Relaxed structures: CaCo2As2

The outermost plane of As on both faces of a (101) film of CaCo2As2 was replaced by P, Ge or Sb. The film has 15 atoms in its cell. They relaxed, at the in-plane lattice that an earlier step gave it.

A (101) film of CaCo2As2, about 11 Å thick (on the ordered crystal's own axes), spin-polarized, relaxed in PBEsol (Quantum ESPRESSO):
15
Lattice="3.9533 0 0 -1.9767 5.4181 0 0 0 23.0588" pbc="T T F"
As 0 4.664 6.437
Co 1.977 4.005 7.181
Ca 0 1.517 7.537
Co 0 4.496 8.823
As 1.977 3.408 9.292
As 1.977 0.914 10.136
Co 1.977 5.256 10.652
Ca 0 2.884 11.529
Co 1.977 0.513 12.406
As 1.977 4.855 12.922
As 1.977 2.361 13.767
Co 0 1.273 14.236
Ca 0 4.252 15.522
Co 1.977 1.764 15.878
As 0 1.105 16.622

A (101) film of CaCo2As2, about 11 Å thick (on the ordered crystal's own axes), spin-polarized, relaxed in PBE (SIESTA) (doubtful):
15
Lattice="3.9533 0 0 -1.9767 5.4181 0 0 0 23.0588" pbc="T T F"
As 0 4.723 6.234
Co 1.977 3.972 7.027
Ca 0 1.496 7.432
Co 0 4.514 8.671
As 1.977 3.405 9.194
As 1.977 0.912 10.099
Co 1.977 5.228 10.638
Ca 0 2.884 11.529
Co 1.977 0.541 12.421
As 1.977 4.857 12.96
As 1.977 2.364 13.865
Co 0 1.255 14.387
Ca 0 4.273 15.627
Co 1.977 1.797 16.032
As 0 1.046 16.825

A (101) film of CaCo2As2, about 11 Å thick (on the ordered crystal's own axes), with P for the outermost As, spin-polarized, relaxed in PBEsol (Quantum ESPRESSO):
15
Lattice="3.9533 0 0 -1.9767 5.4181 0 0 0 23.174" pbc="T T F"
P 0 4.471 6.648
Co 1.977 4.019 7.236
Ca 0 1.47 7.604
Co 0 4.487 8.867
As 1.977 3.395 9.356
As 1.977 0.907 10.195
Co 1.977 5.254 10.706
Ca 0 2.884 11.587
Co 1.977 0.515 12.468
As 1.977 4.862 12.979
As 1.977 2.374 13.818
Co 0 1.282 14.307
Ca 0 4.299 15.57
Co 1.977 1.75 15.938
P 0 1.298 16.526

A (101) film of CaCo2As2, about 11 Å thick (on the ordered crystal's own axes), with P for the outermost As, spin-polarized, relaxed in PBE (SIESTA) (doubtful):
15
Lattice="3.9533 0 0 -1.9767 5.4181 0 0 0 23.174" pbc="T T F"
P 0 4.545 6.461
Co 1.977 3.997 7.086
Ca 0 1.478 7.455
Co 0 4.501 8.722
As 1.977 3.393 9.261
As 1.977 0.906 10.158
Co 1.977 5.228 10.69
Ca 0 2.884 11.587
Co 1.977 0.541 12.484
As 1.977 4.863 13.016
As 1.977 2.376 13.913
Co 0 1.268 14.452
Ca 0 4.291 15.719
Co 1.977 1.772 16.088
P 0 1.224 16.713

A (101) film of CaCo2As2, about 11 Å thick (on the ordered crystal's own axes), with Ge for the outermost As, relaxed in PBEsol (Quantum ESPRESSO):
15
Lattice="3.9533 0 0 -1.9767 5.4181 0 0 0 23.174" pbc="T T F"
Ge 0 4.45 6.434
Co 1.977 4.103 7.242
Ca 0 1.482 7.712
Co 0 4.497 8.887
As 1.977 3.406 9.342
As 1.977 0.915 10.204
Co 1.977 5.259 10.701
Ca 0 2.884 11.587
Co 1.977 0.51 12.473
As 1.977 4.854 12.97
As 1.977 2.363 13.832
Co 0 1.272 14.287
Ca 0 4.287 15.462
Co 1.977 1.666 15.932
Ge 0 1.319 16.74

A (101) film of CaCo2As2, about 11 Å thick (on the ordered crystal's own axes), with Ge for the outermost As, relaxed in PBE (SIESTA):
15
Lattice="3.9533 0 0 -1.9767 5.4181 0 0 0 23.174" pbc="T T F"
Ge 0 4.641 6.249
Co 1.977 3.984 7.088
Ca 0 1.472 7.561
Co 0 4.515 8.759
As 1.977 3.412 9.254
As 1.977 0.924 10.158
Co 1.977 5.238 10.701
Ca 0 2.884 11.587
Co 1.977 0.531 12.473
As 1.977 4.845 13.016
As 1.977 2.357 13.92
Co 0 1.254 14.415
Ca 0 4.297 15.613
Co 1.977 1.785 16.086
Ge 0 1.128 16.925

A (101) film of CaCo2As2, about 11 Å thick (on the ordered crystal's own axes), with Sb for the outermost As, spin-polarized, relaxed in PBEsol (Quantum ESPRESSO):
15
Lattice="3.9533 0 0 -1.9767 5.4181 0 0 0 23.174" pbc="T T F"
Sb 0 4.777 6.231
Co 1.977 3.914 7.231
Ca 0 1.537 7.675
Co 0 4.501 8.86
As 1.977 3.424 9.357
As 1.977 0.914 10.188
Co 1.977 5.262 10.717
Ca 0 2.884 11.587
Co 1.977 0.507 12.457
As 1.977 4.855 12.986
As 1.977 2.345 13.817
Co 0 1.268 14.314
Ca 0 4.231 15.499
Co 1.977 1.855 15.943
Sb 0 0.992 16.943
